Relaxed structures: BaPd2

In BaPd2, every Ba atom was replaced by Ca or Sr. Each began in the structure of BaPd2, and the atoms and the lattice relaxed within its symmetry.

BaPd2 (Fd-3m), relaxed in PBEsol (VASP):
{"group": "Fd-3m", "origin": 2, "cell": {"a": 7.947}, "sites": [["Ba", "8b", 0.125, 0.125, 0.625], ["Pd", "16c", 0, 0, 0]]}

CaPd2 (Fd-3m), held on the lattice of BaPd2, relaxed in PBEsol (VASP):
{"group": "Fd-3m", "origin": 2, "cell": {"a": 7.947}, "sites": [["Ca", "8b", 0.125, 0.125, 0.625], ["Pd", "16c", 0, 0, 0]]}
